Computed properties of Al4GeSb2Se (I-42m)

Al4GeSb2Se was modelled from Ga4GeSb2Se (I-42m) by replacing Ga by Al.

Structure relaxed by r2SCAN in our DFT code. Relaxed separately: the hybrid HSE06 (our DFT code) and PBEsol (our DFT code).

Computing times, on virtual CPUs of a shared AMD EPYC server
Method | k-points | One run
r2SCAN (our DFT code) | 6×6×6 | 73 s on 1 CPU
PBEsol (our DFT code) | 6×6×6 | 46 s on 1 CPU
TPSS (VASP) | 6×6×6 | not given
HSE06 (our DFT code) | 3×3×3 | 74 s on 1 CPU
PBE0 (VASP) | 3×3×3 | not given
One run is the wall time to compute the 8-atom cell from scratch, at fixed geometry with those k-points, plus any analysis of its bands, orbitals and charges, which differs between methods. Semilocal runs correct the energies, forces and stresses of HSE06 (our DFT code) and PBE0 (VASP) for a coarse k-mesh, and a single run's time leaves them out.

Spin-orbit coupling is left out of the properties listed below, though the crystal holds Sb. The HSE06 k-mesh is coarse, which can put its gap about 0.1 eV off.

The crystal is tetragonal (I-42m). Its primitive cell in extended XYZ format, in Å:
8
Lattice="-2.9815 2.9815 5.9783 2.9815 -2.9815 5.9783 2.9815 2.9815 -5.9783" pbc="T T T"
Al -1.545 1.545 7.38
Al 1.545 1.545 4.577
Al 1.545 -1.545 7.38
Al 1.436 1.436 -1.402
Ge 0 0 0
Se 0 0 5.978
Sb 2.982 0 2.989
Sb 0 2.982 2.989

Al has 1 Ge at 2.47, 2 Sb at 2.64 and 1 Se at 2.60 Å.

At 0 K, PBEsol finds no imaginary vibration at the zone centre.

Band gap (eV): r2SCAN gives 1.11, HSE06 gives 1.38, PBEsol gives 0.67
Formation energy (eV/atom): r2SCAN gives −0.326, HSE06 gives −0.332, PBEsol gives −0.194
Volume per atom (Å³): r2SCAN gives 26.57, HSE06 gives 26.57, PBEsol gives 26.38
Bulk modulus (GPa): r2SCAN gives 58, PBEsol gives 56
Harmonic-mean electron mass (m_e): r2SCAN gives 0.170, HSE06 gives 0.169, PBEsol gives 0.116
Harmonic-mean hole mass (m_e): r2SCAN gives 0.24, HSE06 gives 0.23, PBEsol gives 0.20

In r2SCAN the gap is direct. PBE0 typically makes a semiconductor's gap 0.5 eV too wide. The hybrid PBE0 in the program VASP disagrees on the band gap, giving 1.97 eV.